Relaxed structures: MoSi3C4

Films of MoSi3C4 with (11-20) faces were cut to different thicknesses. Each has the bulk's composition, and bare surfaces. Indices refer to the conventional cell of the ordered crystal (P3m1). The in-plane lattice was held at the bulk's, and all atoms relaxed.

The (11-20) surface of MoSi3C4 (P3m1), 4.6 Å film, relaxed in PBEsol (VASP):
24
Lattice="10.5758 0 0 0 5.3484 0 0 0 16.0879" pbc="T T F"
C 5.029 2.455 6.399
C 8 1.006 6.544
C 0.016 2.752 6.454
C 2.53 4.531 6.527
Mo 6.086 0.872 6.731
Si 8.841 2.572 6.71
Si 3.316 2.927 6.716
Si 0.783 4.348 6.705
Si 3.147 0.074 8.044
Si 8.647 0.063 8.044
C 10.565 0.093 8.044
C 2.527 1.841 8.044
Si 0.638 1.876 8.044
Mo 5.905 3.255 8.044
C 8 3.644 8.044
C 4.996 5.061 8.044
Mo 6.086 0.872 9.357
Si 8.841 2.572 9.378
Si 3.316 2.927 9.372
Si 0.783 4.348 9.382
C 8 1.006 9.543
C 0.016 2.752 9.634
C 2.53 4.531 9.561
C 5.029 2.455 9.689

The (11-20) surface of MoSi3C4 (P3m1), 6.2 Å film, relaxed in PBEsol (VASP):
32
Lattice="10.5758 0 0 0 5.3484 0 0 0 17.6319" pbc="T T F"
C 5.032 2.545 6.341
C 0.028 2.731 6.463
C 2.514 4.493 6.549
C 7.982 1.032 6.614
Mo 6.046 0.976 6.71
Si 8.859 2.579 6.738
Si 3.319 2.9 6.702
Si 0.775 4.324 6.769
Si 8.663 0.049 8.025
C 0.008 0.064 8.043
Si 3.173 0.051 7.999
Si 0.673 1.828 7.958
C 2.568 1.829 8.027
Mo 5.973 3.283 8.046
C 8.047 3.626 8.004
C 5.039 5.129 8.011
Mo 5.973 0.609 9.585
C 8.047 0.952 9.628
C 5.039 2.455 9.62
C 0.008 2.738 9.589
Si 3.173 2.725 9.633
Si 8.663 2.723 9.607
C 2.568 4.503 9.605
Si 0.673 4.503 9.674
Si 3.319 0.226 10.93
Si 0.775 1.649 10.863
Mo 6.046 3.65 10.922
Si 8.859 5.254 10.894
C 7.982 3.706 11.018
C 2.514 1.819 11.083
C 0.028 0.057 11.169
C 5.032 5.219 11.291

The (11-20) surface of MoSi3C4 (P3m1), 7.7 Å film, relaxed in PBEsol (VASP):
40
Lattice="10.5758 0 0 0 5.3484 0 0 0 19.1758" pbc="T T F"
C 5.051 2.569 6.35
C 0.038 2.705 6.45
C 7.974 1.011 6.613
C 2.525 4.492 6.55
Si 3.321 2.898 6.711
Si 0.786 4.298 6.741
Mo 6.055 0.967 6.762
Si 8.874 2.546 6.751
C 0.009 0.046 8.016
Si 3.168 0.029 8.023
Si 8.674 0.022 8.033
Si 0.662 1.818 7.98
C 2.56 1.807 8.026
Mo 5.965 3.389 7.952
C 8.066 3.605 8.018
C 5.045 5.163 8.123
Mo 6.007 0.904 9.588
C 8.119 0.885 9.588
C 0.045 2.684 9.588
Si 3.139 2.714 9.588
C 5.014 2.688 9.588
Si 8.691 2.674 9.588
Si 0.647 4.484 9.588
C 2.545 4.511 9.588
Si 8.674 0.022 11.143
C 2.56 1.807 11.15
C 5.045 5.163 11.053
C 0.009 0.046 11.16
Si 3.168 0.029 11.152
Si 0.662 1.818 11.196
Mo 5.965 3.389 11.223
C 8.066 3.605 11.158
Mo 6.055 0.967 12.414
Si 8.874 2.546 12.424
Si 0.786 4.298 12.435
Si 3.321 2.898 12.465
C 7.974 1.011 12.563
C 2.525 4.492 12.626
C 0.038 2.705 12.726
C 5.051 2.569 12.826
